Computed properties of In3GaNAs3 (P3m1)

In3GaNAs3 was derived from In3GaPAs3 (P3m1; itself made from InAs by substitution) by replacing P by N.

How was it computed?
r2SCAN: meta-GGA DFT (our DFT code), gave the structure
HSE06: hybrid DFT (our DFT code), relaxed for itself
PBEsol: plane-wave DFT (our DFT code), relaxed for itself

Computing times, on virtual CPUs of a shared AMD EPYC server
Method | k-points | One run
r2SCAN (our DFT code) | 11×11×3 | 92 s on 1 CPU
PBEsol (our DFT code) | 11×11×3 | 59 s on 1 CPU
r2SCAN+SOC (our DFT code) | 11×11×3 | 1.8 min on 2 CPUs
MS-B86bl (VASP) | 11×11×3 | not given
HSE06 (our DFT code) | 10×10×3 | 3.5 min on 8 CPUs
One run is the wall time to compute the 8-atom cell from scratch, at fixed geometry with those k-points, plus any analysis of its bands, orbitals and charges, which differs between methods.

The hardness isn't simulated, but is estimated as 0.151 times the shear modulus, by Teter's empirical rule. In tests on known covalent crystals, that was typically within 20% of the measured hardness, and at times 50% off. It leaves out the hardening of real samples by alloying, dopants and other defects. HSE06 tends to make a metal's bands too wide and its moments too large, so a GGA is often nearer to measurement. The density of states is a broadened average over interpolated bands, and can be 20% or more from the value at the Fermi level itself.

Where are the atoms?
The crystal is trigonal (P3m1). Its primitive cell in POSCAR format:
In3GaNAs3
1.0
4.0365 0 0
-2.0183 3.4957 0
0 0 13.3654
N Ga As In
1 1 3 3
Direct
0 0 0.9346
0.6667 0.3333 0.5088
0 0 0.4481
0.6667 0.3333 0.1713
0.6667 0.3333 0.6919
0 0 0.2502
0.6667 0.3333 0.9734
0 0 0.7726

What is known of its stability?
At 0 K, r2SCAN finds no imaginary vibration at the zone centre.

What does the calculation predict?
Property | r2SCAN | HSE06 | PBEsol
Formation energy (eV/atom) | −0.163 | −0.097 | −0.018
Volume per atom (Å³) | 23.57 | 23.56 | 23.34
Bulk modulus (GPa) | n/a | n/a | 67
Vickers hardness estimate (GPa) | n/a | n/a | 4.2
Density of states at E_F (states/eV per atom) | 0.08 | 0.06 | 0.11
Shear modulus (GPa) | n/a | n/a | 28

It has no band gap in r2SCAN. It has none in HSE06 either. The tight-binding model GFN1-xTB has no result, as it failed a test of convergence.